Computed properties of Ti2Zn3Rh3 (R-3m)

This crystal was built from TiRh3 (Pm-3m) by making a 1 + 1 superlattice of Rh and Zn (111) planes.

Method
The geometry is from r2SCAN (VASP, 450 eV cutoff) under symmetry constraints. Single-point runs followed with the hybrid HSE06 (VASP). Values from PBEsol (Quantum ESPRESSO) and the machine-learned potential PET-OMat-S follow a separate relaxation.

Computing times, on virtual CPUs of a shared Intel Xeon server
Method | k-points | One run
r2SCAN (VASP) | 9×9×9 | not given
r2SCAN (GPAW) | 9×9×9 | 8.7 min on 8 CPUs
PBEsol (Quantum ESPRESSO) | 9×9×9 | not given
OFR2 (VASP) | 9×9×9 | not given
r2SCAN+rVV10 (VASP) | 9×9×9 | not given
HSE06 (VASP) | 8×8×8 | not given
PET-OMat-S | n/a | under 1 s on 1 CPU
One run is the wall time to compute the 8-atom cell from scratch, at fixed geometry with those k-points, plus any analysis of its bands, orbitals and charges, which differs between methods. HSE06 (VASP) takes its exact exchange from every second k-point along each axis.

HSE06 tends to make a metal's bands too wide and its moments too large, so a GGA is often nearer to measurement. The density of states is a broadened average over interpolated bands, and can be 20% or more from the value at the Fermi level itself.

Structure
The crystal is trigonal (R-3m). Its primitive cell in extended XYZ format, in Å:
8
Lattice="5.5292 0 0 -2.7646 4.7884 0 0 3.1923 4.2766" pbc="T T T"
Ti 0 0 0
Ti 2.765 1.596 2.138
Zn 1.382 2.394 0
Zn 2.765 0 0
Zn -1.382 2.394 0
Rh -1.382 3.99 2.138
Rh 0 1.596 2.138
Rh 1.382 3.99 2.138

Stability
At 0 K, PET-OMat-S finds no imaginary vibration in a supercell of 64 atoms.

Properties
Method | Formation energy (eV/atom) | Volume per atom (Å³) | Bulk modulus (GPa) | Density of states within 0.4 eV of E_F (states/eV per atom)
r2SCAN | −0.455 | 14.15 | n/a | 0.83
HSE06 | n/a | n/a | n/a | 0.55
PBEsol | −0.430 | 13.85 | n/a | 0.85
PET-OMat-S | −0.472 | 14.46 | 166 | n/a

It has no band gap in r2SCAN, and the states at the Fermi level are mainly Ti d and Rh d. It has none in HSE06 either.